Relaxed structures: W2V2S5Se3

The amount of P in W2V2S5Se3 was varied, by putting it in place of one S atom (site 1 of 5) in cells of 36 and 12 atoms. In each cell the atoms and the lattice relaxed.

P substituting for S (site 1 of 5) in W2V2S5Se3 (P3m1), 6.67% P, spin-polarized, relaxed in r2SCAN+D3(BJ):
{"group": "P31m", "cell": {"a": 5.615, "c": 24.746}, "sites": [["P", "1a", 0, 0, 0.0859], ["S", "1a", 0, 0, 0.1709], ["S", "1a", 0, 0, 0.5553], ["S", "2b", "1/3", "2/3", 0.0654], ["S", "2b", "1/3", "2/3", 0.1871], ["S", "2b", "1/3", "2/3", 0.5553], ["S", "3c", 0, 0.3326, 0.9458], ["S", "3c", 0, 0.3339, 0.4325], ["Se", "1a", 0, 0, 0.6852], ["Se", "2b", "1/3", "2/3", 0.6852], ["Se", "3c", 0, 0.3318, 0.309], ["Se", "3c", 0, 0.3336, 0.8158], ["V", "1a", 0, 0, 0.3756], ["V", "2b", "1/3", "2/3", 0.3749], ["V", "3c", 0, 0.3789, 0.1262], ["W", "1a", 0, 0, 0.8841], ["W", "2b", "1/3", "2/3", 0.8843], ["W", "3c", 0, 0.3333, 0.6168]]}

P substituting for S (site 1 of 5) in W2V2S5Se3 (P3m1), 6.67% P, spin-polarized, relaxed in rVV10:
{"group": "P31m", "cell": {"a": 5.699, "c": 24.953}, "sites": [["P", "1a", 0, 0, 0.0853], ["S", "1a", 0, 0, 0.1709], ["S", "1a", 0, 0, 0.5544], ["S", "2b", "1/3", "2/3", 0.065], ["S", "2b", "1/3", "2/3", 0.1874], ["S", "2b", "1/3", "2/3", 0.5544], ["S", "3c", 0, 0.3327, 0.9462], ["S", "3c", 0, 0.334, 0.4332], ["Se", "1a", 0, 0, 0.6856], ["Se", "2b", "1/3", "2/3", 0.6856], ["Se", "3c", 0, 0.3319, 0.3091], ["Se", "3c", 0, 0.3336, 0.815], ["V", "1a", 0, 0, 0.3767], ["V", "2b", "1/3", "2/3", 0.376], ["V", "3c", 0, 0.379, 0.1261], ["W", "1a", 0, 0, 0.8841], ["W", "2b", "1/3", "2/3", 0.8843], ["W", "3c", 0, 0.3333, 0.6163]]}

P substituting for S (site 1 of 5) in W2V2S5Se3 (P3m1), 20% P, spin-polarized, relaxed in r2SCAN+D3(BJ):
12
Lattice="1.6176 2.8017 0 1.6176 -2.8017 0 0 0 -24.5758" pbc="T T T"
P 1.618 0.934 -22.882
V 1.618 -0.934 -21.481
S 1.618 0.934 -20.011
Se 1.618 -0.934 -17.037
V 1.618 0.934 -15.4
S 1.618 -0.934 -13.979
S 1.618 0.934 -10.949
W 1.618 -0.934 -9.424
Se 1.618 0.934 -7.728
Se 1.618 -0.934 -4.495
W 1.618 0.934 -2.797
S 1.618 -0.934 -1.272

P substituting for S (site 1 of 5) in W2V2S5Se3 (P3m1), 20% P, spin-polarized, relaxed in rVV10:
12
Lattice="1.6421 2.8443 0 1.6421 -2.8443 0 0 0 -24.8121" pbc="T T T"
P 1.642 0.948 -23.086
V 1.642 -0.948 -21.688
S 1.642 0.948 -20.182
Se 1.642 -0.948 -17.188
V 1.642 0.948 -15.516
S 1.642 -0.948 -14.091
S 1.642 0.948 -11.08
W 1.642 -0.948 -9.534
Se 1.642 0.948 -7.802
Se 1.642 -0.948 -4.574
W 1.642 0.948 -2.841
S 1.642 -0.948 -1.293
